Relaxed structures: RuCo2

Films of RuCo2 with (0001) faces were cut to different thicknesses. Each has the bulk's composition, and bare surfaces. Indices refer to the conventional cell of the ordered crystal (P-3m1). On the cubic axes of the simpler crystal in which Co and Ru aren't told apart, (0001) is of the type {111}. The in-plane lattice was held at the bulk's, and all atoms relaxed.

The (0001) surface of RuCo2 (P-3m1), 6.1 Å film, spin-polarized, not the ground state, relaxed in PBEsol (VASP):
3
Lattice="2.5528 0 0 -1.2764 2.2108 0 0 0 17.1726" pbc="T T F"
Co 0 1.474 6.571
Ru 0 0 8.586
Co 1.276 0.737 10.602

The (0001) surface of RuCo2 (P-3m1), 12.2 Å film, spin-polarized, not the ground state, relaxed in PBEsol (VASP):
6
Lattice="2.5528 0 0 -1.2764 2.2108 0 0 0 23.2748" pbc="T T F"
Co 0 1.474 6.549
Ru 0 0 8.569
Co 1.276 0.737 10.679
Co 0 1.474 12.596
Ru 0 0 14.706
Co 1.276 0.737 16.726

The (0001) surface of RuCo2 (P-3m1), 18.3 Å film, spin-polarized, not the ground state, relaxed in PBEsol (VASP):
9
Lattice="2.5528 0 0 -1.2764 2.2108 0 0 0 29.3769" pbc="T T F"
Co 0 1.474 6.547
Ru 0 0 8.564
Co 1.276 0.737 10.671
Co 0 1.474 12.594
Ru 0 0 14.688
Co 1.276 0.737 16.783
Co 0 1.474 18.706
Ru 0 0 20.813
Co 1.276 0.737 22.83
